Crystal record: CHf2O6 (C2)

This crystal was modelled from GeSi2O6 (C2; itself made from SiO2 by substitution) by replacing Ge by C, then replacing Si by Hf.

Structure relaxed by PBEsol in the program Quantum ESPRESSO. Also run on that structure: mBJ (VASP). Relaxed separately: the machine-learned potential MACE-MPA-0+D3(BJ).

Computing times, on virtual CPUs of a shared server
Method | k-points | One run
PBEsol (Quantum ESPRESSO) | 6×6×5 | 3.2 min on 2 CPUs
mBJ (VASP) | 6×6×5 | not given
MACE-MPA-0+D3(BJ) | n/a | under 1 s on 1 CPU
One run is the wall time to compute the 9-atom cell from scratch, at fixed geometry with those k-points, plus any analysis of its bands, orbitals and charges, which differs between methods.

The cell's proportions changed by 39% as it relaxed. A machine-learned potential finds that this structure, once disturbed, distorts and gains at least 14 meV per atom. The formation energy's elemental references include diamond-cubic C.

Monoclinic, C2 (No. 5), with a = 8.729 Å, b = 5.888 Å, c = 4.789 Å, β = 105.0°
O 4c (0.325, 0.492, 0.535), 4c (0.136, 0.622, 0.009), 4c (0.020, 0.356, 0.244)
Hf 4c (0.196, 0.280, 0.669)
C 2a (0, 0.498, 0)

Hf has 5 O at 1.90 to 2.25 Å; C has 4 O at 1.38 to 1.41 Å.

Property | PBEsol | mBJ | MACE-MPA-0+D3(BJ)
Band gap (eV) | 4.09 | 5.93 | n/a
Formation energy (eV/atom) | −2.594 | n/a | −2.680
Volume per atom (Å³) | 13.21 | n/a | 13.07
Harmonic-mean electron mass (m_e) | 1.594 | 1.832 | n/a
Harmonic-mean hole mass (m_e) | 2.78 | 2.92 | n/a

In PBEsol the gap is indirect; the valence edge is mainly O p; the conduction edge is mainly Hf d. Local-orbital revPBE in the program SIESTA disagrees on the volume per atom, giving 14.22 Å³.

At 0 K, MACE-MPA-0+D3(BJ) finds it unstable against strain.